Relaxed structures: CdCuSb

One point defect at a time was put into CdCuSb: Cd vacancy; Cu-on-Cd antisite; Cd-on-Cu antisite. The perfect cell has 24 atoms. Its lattice was held, and the atoms relaxed.

A neutral Cd vacancy in CdCuSb (F-43m), 24-atom cell, relaxed in PBE (Quantum ESPRESSO):
{"group": "F-43m", "cell": {"a": 12.75}, "sites": [["Cd", "4c", 0.25, 0.25, 0.25], ["Cd", "24f", 0, 0, 0.2509], ["Cu", "16e", 0.1266, 0.1266, 0.1266], ["Cu", "16e", 0.1273, 0.1273, 0.6273], ["Sb", "4a", 0, 0, 0], ["Sb", "4b", 0, 0, 0.5], ["Sb", "24g", 0.0047, 0.25, 0.75]]}

A neutral Cu-on-Cd antisite in CdCuSb (F-43m), 24-atom cell, relaxed in PBE (Quantum ESPRESSO):
{"group": "F-43m", "cell": {"a": 12.75}, "sites": [["Cd", "4c", 0.25, 0.25, 0.25], ["Cd", "24f", 0, 0, 0.2517], ["Cu", "4d", 0.25, 0.25, 0.75], ["Cu", "16e", 0.1253, 0.1253, 0.1253], ["Cu", "16e", 0.1298, 0.1298, 0.6298], ["Sb", "4a", 0, 0, 0], ["Sb", "4b", 0, 0, 0.5], ["Sb", "24g", 0.0047, 0.25, 0.75]]}

A neutral Cd-on-Cu antisite in CdCuSb (F-43m), 24-atom cell, relaxed in PBE (Quantum ESPRESSO):
{"group": "F-43m", "cell": {"a": 12.75}, "sites": [["Cd", "4d", 0.25, 0.25, 0.75], ["Cd", "16e", 0.1181, 0.1181, 0.8819], ["Cd", "16e", 0.1263, 0.1263, 0.3737], ["Cu", "4c", 0.25, 0.25, 0.25], ["Cu", "24f", 0, 0, 0.2516], ["Sb", "16e", 0.1195, 0.1195, 0.6195], ["Sb", "16e", 0.1261, 0.1261, 0.1261]]}
